Relaxed structures: BiSbTe3

One point defect at a time was put into a sheet of BiSbTe3: Bi-on-Sb antisite; Te vacancy (next to 3 Bi and 3 Sb); Te-on-Bi antisite. The perfect cell has 20 atoms. Its lattice was held, and the atoms relaxed.

A sheet of BiSbTe3, relaxed in r2SCAN (VASP):
20
Lattice="4.3444 7.544 0 -8.6888 0 0 0 0 20.5043" pbc="T T F"
Te -5.431 3.093 6.514
Te -1.086 3.093 6.514
Te -3.258 6.973 6.511
Te 1.086 6.973 6.511
Sb -5.431 0.661 8.13
Sb -1.086 0.661 8.13
Bi -3.258 4.383 8.305
Bi 1.086 4.383 8.305
Te -7.603 1.851 10.221
Te -3.258 1.851 10.221
Te -1.086 5.693 10.284
Te 3.258 5.693 10.284
Bi -5.431 3.161 12.199
Bi -1.086 3.161 12.199
Sb -3.258 6.883 12.374
Sb 1.086 6.883 12.374
Te -5.431 0.571 13.994
Te -1.086 0.571 13.994
Te -3.258 4.451 13.99
Te 1.086 4.451 13.99

A neutral Bi-on-Sb antisite in a sheet of BiSbTe3, 20-atom cell, relaxed in r2SCAN (VASP):
20
Lattice="4.3444 7.544 0 -8.6888 0 0 0 0 20.5043" pbc="T T F"
Te -1.086 3.094 6.499
Te -5.431 3.158 6.492
Te -3.312 6.934 6.475
Te 1.14 6.934 6.475
Sb -1.086 0.638 8.082
Bi -5.431 0.65 8.179
Bi -3.273 4.386 8.286
Bi 1.101 4.386 8.286
Te -3.243 1.86 10.243
Te 1.071 1.86 10.243
Te -1.086 5.681 10.31
Te 3.258 5.696 10.276
Bi -5.431 3.159 12.175
Bi -1.086 3.163 12.286
Sb -3.249 6.889 12.365
Sb 1.076 6.889 12.365
Te -5.431 0.577 13.988
Te -1.086 0.568 14.009
Te -3.268 4.46 14.003
Te 1.096 4.46 14.003

A neutral Te vacancy (next to 3 Bi and 3 Sb) in a sheet of BiSbTe3, 20-atom cell, relaxed in r2SCAN (VASP):
19
Lattice="4.3444 7.544 0 -8.6888 0 0 0 0 20.5043" pbc="T T F"
Te -3.258 6.983 6.463
Te -5.499 3.151 6.585
Te -1.018 3.151 6.585
Te 1.086 6.974 6.595
Sb -5.395 0.701 8.047
Sb -1.121 0.701 8.047
Bi -3.258 4.402 8.278
Bi 1.086 4.064 8.743
Te -3.258 1.877 10.196
Te -1.066 5.7 10.298
Te 3.238 5.7 10.298
Bi -5.559 3.195 12.035
Bi -0.958 3.195 12.035
Sb 1.086 6.92 12.362
Sb -3.258 6.897 12.468
Te -3.258 4.369 13.829
Te 1.086 4.467 13.949
Te -5.448 0.574 14.001
Te -1.069 0.574 14.001

A neutral Te vacancy (next to 3 Bi and 3 Sb) in a sheet of BiSbTe3, 20-atom cell, relaxed in PBEsol (VASP):
19
Lattice="4.2878 7.4436 0 -8.5755 0 0 0 0 20.5043" pbc="T T F"
Te -3.216 6.906 6.548
Te -5.406 3.079 6.588
Te -1.026 3.079 6.588
Te 1.072 6.805 6.762
Sb -5.37 0.682 8.221
Sb -1.061 0.682 8.221
Bi -3.216 4.359 8.294
Bi 1.072 4.075 8.596
Te -3.216 1.84 10.221
Te -1.064 5.651 10.28
Te 3.208 5.651 10.28
Bi -5.506 3.092 12.059
Bi -0.926 3.092 12.059
Sb -3.216 6.84 12.296
Sb 1.072 6.841 12.268
Te -3.216 4.342 13.743
Te -5.372 0.594 13.931
Te -1.06 0.594 13.931
Te 1.072 4.415 13.935

A neutral Te-on-Bi antisite in a sheet of BiSbTe3, 20-atom cell, relaxed in r2SCAN (VASP):
20
Lattice="4.3444 7.544 0 -8.6888 0 0 0 0 20.5043" pbc="T T F"
Te 1.086 7.45 6.345
Te -5.531 3.104 6.578
Te -0.985 3.104 6.578
Te -3.258 6.94 6.556
Te 1.086 4.273 8.135
Sb -5.409 0.64 8.173
Sb -1.108 0.64 8.173
Bi -3.258 4.455 8.431
Te -3.258 1.841 10.241
Te -1.053 5.659 10.24
Te 3.225 5.659 10.24
Te -7.603 1.716 10.302
Bi -5.426 3.141 12.241
Bi -1.091 3.141 12.241
Sb -3.258 6.868 12.217
Sb 1.086 6.918 12.426
Te -5.454 0.535 13.968
Te -1.063 0.535 13.968
Te -3.258 4.362 13.991
Te 1.086 4.46 13.999
